Relaxed structures: Pb3S2Se

Biaxial strain was applied to Pb3S2Se in the (001) plane. Positive strain is tensile. The atoms and the rest of the lattice relaxed, so that the only stress is the imposed one.

Pb3S2Se (I4/mmm), -1% biaxial strain in the (001) plane, relaxed in PBEsol (VASP):
{"group": "I4/mmm", "cell": {"a": 4.183, "c": 17.939}, "sites": [["Pb", "2a", 0, 0, 0], ["Pb", "4e", 0, 0, 0.3302], ["S", "4e", 0, 0, 0.1665], ["Se", "2b", 0, 0, 0.5]]}

Pb3S2Se (I4/mmm), -0.5% biaxial strain in the (001) plane, relaxed in PBEsol (VASP):
{"group": "I4/mmm", "cell": {"a": 4.204, "c": 17.922}, "sites": [["Pb", "2a", 0, 0, 0], ["Pb", "4e", 0, 0, 0.3301], ["S", "4e", 0, 0, 0.1666], ["Se", "2b", 0, 0, 0.5]]}

Pb3S2Se (I4/mmm), +0.5% biaxial strain in the (001) plane, relaxed in PBEsol (VASP):
{"group": "I4/mmm", "cell": {"a": 4.246, "c": 17.886}, "sites": [["Pb", "2a", 0, 0, 0], ["Pb", "4e", 0, 0, 0.3301], ["S", "4e", 0, 0, 0.1666], ["Se", "2b", 0, 0, 0.5]]}

Pb3S2Se (I4/mmm), +1% biaxial strain in the (001) plane, relaxed in PBEsol (VASP):
{"group": "I4/mmm", "cell": {"a": 4.267, "c": 17.869}, "sites": [["Pb", "2a", 0, 0, 0], ["Pb", "4e", 0, 0, 0.3301], ["S", "4e", 0, 0, 0.1666], ["Se", "2b", 0, 0, 0.5]]}

Pb3S2Se (I4/mmm), +1% biaxial strain in the (001) plane, other dimensions held, relaxed in PBEsol (VASP):
{"group": "I4/mmm", "cell": {"a": 4.267, "c": 17.904}, "sites": [["Pb", "2a", 0, 0, 0], ["Pb", "4e", 0, 0, 0.3301], ["S", "4e", 0, 0, 0.1667], ["Se", "2b", 0, 0, 0.5]]}
